Relaxed structures: PbSnSSe

Films of PbSnSSe with (010) faces were cut to different thicknesses. Each has the bulk's composition, and bare surfaces. Indices refer to the conventional cell of the ordered crystal (P21/m). On the hexagonal axes of the simpler crystal in which S and Se aren't told apart, (010) is of the type {11-20}. The in-plane lattice was held at the bulk's, and all atoms relaxed.

PbSnSSe (P21/m), relaxed in HSE06:
{"group": "P2_1/m", "cell": {"a": 7.431, "b": 4.249, "c": 7.512, "beta": 110.71}, "sites": [["Pb", "2e", 0.2467, 0.75, 0.0087], ["S", "2e", 0.4894, 0.25, 0.2788], ["Se", "2e", 0.0122, 0.75, 0.2415], ["Sn", "2e", 0.2723, 0.25, 0.4927]]}

The (010) surface of PbSnSSe (P21/m), 4.2 Å film, relaxed in HSE06:
8
Lattice="7.516 -0.0763 0 -2.5688 6.9655 0 0 0 15.0922" pbc="T T F"
Pb -0.57 1.68 6.505
Sn 2.084 5.028 6.525
Se 1.876 0.057 6.752
S 4.236 3.403 6.976
S 0.711 3.487 8.116
Se 3.071 6.832 8.34
Sn 2.864 1.862 8.567
Pb 5.517 5.209 8.587

The (010) surface of PbSnSSe (P21/m), 4.2 Å film, relaxed in PBEsol:
8
Lattice="7.265 0.0015 0 -2.4128 6.8205 0 0 0 15.0922" pbc="T T F"
Pb 6.606 1.717 6.509
Sn 1.91 5.064 6.538
Se 1.867 0.039 6.718
S 4.188 3.382 6.955
S 0.664 3.44 8.137
Se 2.986 6.783 8.374
Sn 2.942 1.758 8.554
Pb -1.753 5.104 8.584

The (010) surface of PbSnSSe (P21/m), 4.2 Å film, relaxed in r2SCAN:
8
Lattice="7.476 -0.0413 0 -2.523 6.941 0 0 0 15.0922" pbc="T T F"
Pb -0.596 1.692 6.488
Sn 2.07 5.049 6.513
Se 1.882 0.056 6.76
S 4.248 3.408 6.99
S 0.705 3.492 8.102
Se 3.071 6.844 8.332
Sn 2.883 1.851 8.58
Pb 5.549 5.208 8.604

The (010) surface of PbSnSSe (P21/m), 6.3 Å film, relaxed in HSE06:
12
Lattice="7.516 -0.0763 0 -2.5688 6.9655 0 0 0 17.1845" pbc="T T F"
Se 1.676 0.164 6.505
Pb -0.451 1.673 6.568
Sn 2.1 4.928 6.622
S 4.038 3.528 6.697
Sn 3.052 1.75 8.592
S 0.707 3.493 8.592
Pb -1.886 5.244 8.592
Se 3.042 6.898 8.592
S 4.038 3.528 10.488
Pb -0.451 1.673 10.616
Sn 2.1 4.928 10.562
Se 1.676 0.164 10.679

The (010) surface of PbSnSSe (P21/m), 6.3 Å film, relaxed in PBEsol:
12
Lattice="7.265 0.0015 0 -2.4128 6.8205 0 0 0 17.1845" pbc="T T F"
Se 1.702 0.163 6.535
Pb -0.469 1.672 6.567
Sn 2.027 4.897 6.62
S 3.986 3.479 6.717
Se 5.394 0.004 8.592
Sn 2.978 1.73 8.592
S 0.673 3.433 8.592
Pb -1.752 5.112 8.592
S 3.986 3.479 10.468
Se 1.702 0.163 10.649
Pb -0.469 1.672 10.617
Sn 2.027 4.897 10.565

The (010) surface of PbSnSSe (P21/m), 6.3 Å film, relaxed in r2SCAN:
12
Lattice="7.476 -0.0413 0 -2.523 6.941 0 0 0 17.1845" pbc="T T F"
Se 1.679 0.171 6.511
Pb -0.463 1.684 6.565
Sn 2.108 4.936 6.606
S 4.045 3.522 6.701
Sn 3.05 1.745 8.592
S 0.712 3.506 8.592
Pb -1.83 5.212 8.592
Se 3.042 6.904 8.592
S 4.045 3.522 10.483
Pb -0.463 1.684 10.62
Sn 2.108 4.936 10.579
Se 1.679 0.171 10.673

The (010) surface of PbSnSSe (P21/m), 8.4 Å film, relaxed in HSE06:
16
Lattice="7.516 -0.0763 0 -2.5688 6.9655 0 0 0 19.2767" pbc="T T F"
Pb 6.555 1.953 6.357
Sn 1.57 5.297 6.496
Se 1.345 0.438 6.74
S 3.681 3.8 6.906
S 0.022 3.885 8.1
Se 5.019 0.375 8.178
Sn 2.747 1.992 8.534
Pb 5.294 5.342 8.588
Pb -0.347 1.547 10.689
Sn 2.2 4.897 10.743
Se -0.072 6.514 11.099
S 4.925 3.005 11.177
S 1.266 3.089 12.37
Se 3.602 6.451 12.536
Sn 3.377 1.592 12.781
Pb -1.608 4.936 12.919

The (010) surface of PbSnSSe (P21/m), 8.4 Å film, relaxed in PBEsol:
16
Lattice="7.265 0.0015 0 -2.4128 6.8205 0 0 0 19.2767" pbc="T T F"
Pb 6.271 2.039 6.432
Sn 1.478 5.285 6.553
Se 1.346 0.409 6.791
S 3.641 3.74 6.922
S 0.098 3.786 8.205
Se 4.885 0.389 8.275
Sn 2.624 2.035 8.599
Pb 5.097 5.325 8.654
Pb -0.245 1.497 10.622
Sn 2.228 4.787 10.678
Se -0.033 6.433 11.002
S 4.754 3.036 11.071
S 1.211 3.082 12.355
Se 3.507 6.413 12.486
Sn 3.374 1.537 12.723
Pb -1.418 4.783 12.845

The (010) surface of PbSnSSe (P21/m), 8.4 Å film, relaxed in r2SCAN:
16
Lattice="7.476 -0.0413 0 -2.523 6.941 0 0 0 19.2767" pbc="T T F"
Pb 6.508 2 6.334
Sn 1.574 5.301 6.471
Se 1.338 0.438 6.734
S 3.69 3.804 6.902
S 0.044 3.878 8.09
Se 5 0.393 8.159
Sn 2.733 2.001 8.527
Pb 5.275 5.364 8.598
Pb -0.322 1.536 10.679
Sn 2.22 4.899 10.75
Se -0.047 6.507 11.118
S 4.909 3.021 11.186
S 1.263 3.095 12.375
Se 3.616 6.462 12.543
Sn 3.379 1.598 12.805
Pb -1.555 4.9 12.943
